Relaxed structures: W2Ru5Co

In W2Ru5Co, one W atom in 8 (site 1 of 2) was replaced by Zr, Mo or Ta. All runs used one cell of 32 atoms, in which the atoms and the lattice relaxed.

Zr substituting for W (site 1 of 2) in W2Ru5Co (Amm2), 1 in 8, relaxed in r2SCAN:
{"group": "Cmm2", "cell": {"a": 8.619, "b": 10.873, "c": 9.414}, "sites": [["Co", "2a", 0, 0, 0.8354], ["Co", "2b", 0, 0.5, 0.8339], ["Co", "4e", 0, 0.2542, 0.3349], ["Ru", "4c", 0.25, 0.25, 0.6672], ["Ru", "4d", 0.2441, 0.5, 0.163], ["Ru", "4e", 0, 0.1255, 0.5865], ["Ru", "4e", 0, 0.1282, 0.0768], ["Ru", "4e", 0, 0.3729, 0.0807], ["Ru", "4e", 0, 0.3771, 0.5837], ["Ru", "8f", 0.2446, 0.3705, 0.4165], ["Ru", "8f", 0.249, 0.3778, 0.9136], ["W", "2b", 0, 0.5, 0.3337], ["W", "4c", 0.25, 0.25, 0.1743], ["W", "4d", 0.2483, 0, 0.671], ["W", "4e", 0, 0.2488, 0.8339], ["Zr", "2a", 0, 0, 0.3329]]}

Zr substituting for W (site 1 of 2) in W2Ru5Co (Amm2), 1 in 8, relaxed in PBEsol:
{"group": "Cmm2", "cell": {"a": 8.589, "b": 10.815, "c": 9.377}, "sites": [["Co", "2a", 0, 0, 0.8348], ["Co", "2b", 0, 0.5, 0.8336], ["Co", "4e", 0, 0.2545, 0.3343], ["Ru", "4c", 0.25, 0.25, 0.6673], ["Ru", "4d", 0.2445, 0.5, 0.1634], ["Ru", "4e", 0, 0.1254, 0.5858], ["Ru", "4e", 0, 0.1277, 0.0767], ["Ru", "4e", 0, 0.3732, 0.0805], ["Ru", "4e", 0, 0.3767, 0.5831], ["Ru", "8f", 0.2451, 0.3707, 0.4172], ["Ru", "8f", 0.249, 0.3778, 0.9144], ["W", "2b", 0, 0.5, 0.3338], ["W", "4c", 0.25, 0.25, 0.1738], ["W", "4d", 0.2487, 0, 0.6708], ["W", "4e", 0, 0.2489, 0.8337], ["Zr", "2a", 0, 0, 0.3325]]}

Mo substituting for W (site 1 of 2) in W2Ru5Co (Amm2), 1 in 8, relaxed in r2SCAN:
{"group": "Cmm2", "cell": {"a": 8.579, "b": 10.84, "c": 9.377}, "sites": [["Co", "2a", 0, 0, 0.8343], ["Co", "2b", 0, 0.5, 0.8344], ["Co", "4e", 0, 0.2505, 0.3347], ["Mo", "2a", 0, 0, 0.3348], ["Ru", "4c", 0.25, 0.25, 0.666], ["Ru", "4d", 0.2496, 0, 0.1663], ["Ru", "4e", 0, 0.1235, 0.5819], ["Ru", "4e", 0, 0.1266, 0.0817], ["Ru", "4e", 0, 0.3735, 0.0821], ["Ru", "4e", 0, 0.3766, 0.5818], ["Ru", "8f", 0.2497, 0.128, 0.4146], ["Ru", "8f", 0.25, 0.3782, 0.9147], ["W", "2b", 0, 0.5, 0.3348], ["W", "4c", 0.25, 0.25, 0.1718], ["W", "4d", 0.2499, 0, 0.6714], ["W", "4e", 0, 0.25, 0.8347]]}

Mo substituting for W (site 1 of 2) in W2Ru5Co (Amm2), 1 in 8, relaxed in PBEsol:
{"group": "Cmm2", "cell": {"a": 8.549, "b": 10.786, "c": 9.342}, "sites": [["Co", "2a", 0, 0, 0.8339], ["Co", "2b", 0, 0.5, 0.834], ["Co", "4e", 0, 0.2503, 0.3344], ["Mo", "2a", 0, 0, 0.3346], ["Ru", "4c", 0.25, 0.25, 0.6661], ["Ru", "4d", 0.2496, 0, 0.1665], ["Ru", "4e", 0, 0.1238, 0.5814], ["Ru", "4e", 0, 0.1262, 0.0815], ["Ru", "4e", 0, 0.3738, 0.0817], ["Ru", "4e", 0, 0.3763, 0.5814], ["Ru", "8f", 0.2496, 0.1279, 0.4152], ["Ru", "8f", 0.25, 0.1218, 0.9154], ["W", "2b", 0, 0.5, 0.3346], ["W", "4c", 0.25, 0.25, 0.1715], ["W", "4d", 0.2499, 0, 0.6712], ["W", "4e", 0, 0.25, 0.8345]]}

Ta substituting for W (site 1 of 2) in W2Ru5Co (Amm2), 1 in 8, relaxed in r2SCAN:
{"group": "Cmm2", "cell": {"a": 8.594, "b": 10.854, "c": 9.393}, "sites": [["Co", "2a", 0, 0, 0.835], ["Co", "2b", 0, 0.5, 0.8343], ["Co", "4e", 0, 0.2517, 0.3344], ["Ru", "4c", 0.25, 0.25, 0.6664], ["Ru", "4d", 0.2476, 0.5, 0.1647], ["Ru", "4e", 0, 0.124, 0.5836], ["Ru", "4e", 0, 0.1272, 0.0801], ["Ru", "4e", 0, 0.3731, 0.0814], ["Ru", "4e", 0, 0.3768, 0.5827], ["Ru", "8f", 0.2478, 0.3713, 0.4154], ["Ru", "8f", 0.2495, 0.3779, 0.9141], ["Ta", "2a", 0, 0, 0.334], ["W", "2b", 0, 0.5, 0.3343], ["W", "4c", 0.25, 0.25, 0.1728], ["W", "4d", 0.2495, 0, 0.6715], ["W", "4e", 0, 0.2494, 0.8344]]}

Ta substituting for W (site 1 of 2) in W2Ru5Co (Amm2), 1 in 8, relaxed in PBEsol:
{"group": "Cmm2", "cell": {"a": 8.565, "b": 10.799, "c": 9.359}, "sites": [["Co", "2a", 0, 0, 0.8345], ["Co", "2b", 0, 0.5, 0.8339], ["Co", "4e", 0, 0.2519, 0.334], ["Ru", "4c", 0.25, 0.25, 0.6666], ["Ru", "4d", 0.2477, 0.5, 0.165], ["Ru", "4e", 0, 0.1243, 0.5832], ["Ru", "4e", 0, 0.1268, 0.0797], ["Ru", "4e", 0, 0.3735, 0.0811], ["Ru", "4e", 0, 0.3765, 0.5822], ["Ru", "8f", 0.248, 0.3714, 0.4162], ["Ru", "8f", 0.2495, 0.3779, 0.9149], ["Ta", "2a", 0, 0, 0.3339], ["W", "2b", 0, 0.5, 0.3342], ["W", "4c", 0.25, 0.25, 0.1725], ["W", "4d", 0.2494, 0, 0.6712], ["W", "4e", 0, 0.2495, 0.8342]]}
